Relaxed structures: Cu2ZnSiSe4

In Cu2ZnSiSe4, every Cu atom was replaced by Ag or Au. Each began in the structure of Cu2ZnSiSe4, and the atoms and the lattice relaxed within its symmetry.

Cu2ZnSiSe4 (I-4), relaxed in LDA (VASP):
{"group": "I-4", "cell": {"a": 5.47, "c": 10.824}, "sites": [["Cu", "2a", 0, 0, 0], ["Cu", "2c", 0, 0.5, 0.25], ["Se", "8g", 0.2398, 0.2497, 0.378], ["Si", "2b", 0, 0, 0.5], ["Zn", "2d", 0, 0.5, 0.75]]}

Cu2ZnSiSe4 (I-4), relaxed in optB88-vdW (CP2K):
{"group": "I-4", "cell": {"a": 5.644, "c": 11.12}, "sites": [["Cu", "2a", 0, 0, 0], ["Cu", "2c", 0, 0.5, 0.25], ["Se", "8g", 0.2368, 0.2455, 0.3791], ["Si", "2b", 0, 0, 0.5], ["Zn", "2d", 0, 0.5, 0.75]]}

Ag2ZnSiSe4 (I-4), relaxed in LDA (VASP):
{"group": "I-4", "cell": {"a": 5.805, "c": 10.83}, "sites": [["Ag", "2a", 0, 0, 0], ["Ag", "2c", 0, 0.5, 0.25], ["Se", "8g", 0.2182, 0.7612, 0.6214], ["Si", "2b", 0, 0, 0.5], ["Zn", "2d", 0, 0.5, 0.75]]}

Ag2ZnSiSe4 (I-4), relaxed in optB88-vdW (CP2K):
{"group": "I-4", "cell": {"a": 6.054, "c": 10.941}, "sites": [["Ag", "2a", 0, 0, 0], ["Ag", "2c", 0, 0.5, 0.25], ["Se", "8g", 0.2116, 0.7649, 0.6204], ["Si", "2b", 0, 0, 0.5], ["Zn", "2d", 0, 0.5, 0.75]]}

Au2ZnSiSe4 (I-4), unstable to distortion according to a learned potential, relaxed in PBEsol (our DFT code):
{"group": "I-4", "cell": {"a": 5.803, "c": 11.064}, "sites": [["Au", "2a", 0, 0, 0], ["Au", "2c", 0, 0.5, 0.25], ["Se", "8g", 0.2219, 0.7611, 0.6209], ["Si", "2b", 0, 0, 0.5], ["Zn", "2d", 0, 0.5, 0.75]]}

Au2ZnSiSe4 (I-4), unstable to distortion according to a learned potential, relaxed in LDA (VASP):
{"group": "I-4", "cell": {"a": 5.755, "c": 10.999}, "sites": [["Au", "2a", 0, 0, 0], ["Au", "2c", 0, 0.5, 0.25], ["Se", "8g", 0.2225, 0.7598, 0.6215], ["Si", "2b", 0, 0, 0.5], ["Zn", "2d", 0, 0.5, 0.75]]}

Au2ZnSiSe4 (I-4), unstable to distortion according to a learned potential, relaxed in optB88-vdW (CP2K):
{"group": "I-4", "cell": {"a": 5.951, "c": 11.19}, "sites": [["Au", "2a", 0, 0, 0], ["Au", "2c", 0, 0.5, 0.25], ["Se", "8g", 0.2192, 0.7632, 0.6203], ["Si", "2b", 0, 0, 0.5], ["Zn", "2d", 0, 0.5, 0.75]]}
